Computed properties of SrPtGa2 (R-3m)

SrPtGa2 was modelled from SrPtAl2 (R-3m) by replacing Al by Ga.

The geometry is from r2SCAN (500 eV cutoff) under symmetry constraints. Values from PBEsol follow a separate relaxation.

Computing times, on virtual CPUs of a shared AMD EPYC server
Method | k-points | One run
r2SCAN | 10×10×10 | 50 s on 1 CPU
PBEsol | 10×10×10 | 34 s on 1 CPU
r2SCAN+SOC | 10×10×10 | 84 s on 1 CPU
HISS | 8×8×8 | 46 s on 4 CPUs
HSE06 | 8×8×8 | 44 s on 4 CPUs
One run is the wall time to compute the 4-atom cell from scratch, at fixed geometry with those k-points, plus any analysis of its bands, orbitals and charges, which differs between methods.

The plasma energy is the unscreened one, from the bands' slopes on the Fermi surface, which was sampled on a fine grid of its own, and not on the k-mesh. It is not the plasmon's energy, which is shifted by transitions between bands. Among metals that have been measured, Drude fits to optical data mostly come within 10% of such values for simple and noble metals. They are up to about 40% lower for transition metals and their compounds, and lower still for strongly correlated ones. The mean over directions is a root mean square, and can be far from the value in any one direction: here the values in the basal plane and along c differ by a factor of up to 2.2. Spin-orbit coupling can matter with Pt: in tests on metals with 5d elements, it lowered the plasma energy by 5% typically and 17% at most. The product ρλ of resistivity and mean free path follows from the Fermi surface alone, which was sampled on a fine grid of its own, and not on the k-mesh. It assumes one mean free path λ for all electrons, and gives neither ρ nor λ by itself. The smaller it is, the less resistivity a thin film's or wire's surfaces add. As a guide to real films it is rough: among metals that have been measured, fits to resistivity against thickness match it for some, and are larger for most, at times tenfold. The mean over directions is a harmonic one, and can be far from the value in any one direction: here the values in the basal plane and along c differ by a factor of up to 3.1. Spin-orbit coupling can matter with Pt: in tests on W and Pt, it raised ρλ by 10 to 25%.

Trigonal, R-3m (No. 166, hexagonal axes), with a = 4.311 Å, c = 16.593 Å
Ga 6c (0, 0, 0.2045)
Sr 3a (0, 0, 0)
Pt 3b (0, 0, 1/2)

At 0 K, PBEsol finds an imaginary vibration in a supercell of 256 atoms, which may only come from too few k-points.

Property | Method and value
Formation energy (eV/atom) | r2SCAN gives −0.752, PBEsol gives −0.680
Volume per atom (Å³) | r2SCAN gives 22.25, PBEsol gives 21.67
Drude plasma energy (mean over directions), in eV | r2SCAN gives 5.07, PBEsol gives 5.02
Resistivity times mean free path, ρλ (mean over directions), in 10⁻¹⁶ Ω m² | r2SCAN gives 11.7, PBEsol gives 11.1

It has no band gap in r2SCAN. It has none in HISS or HSE06 either.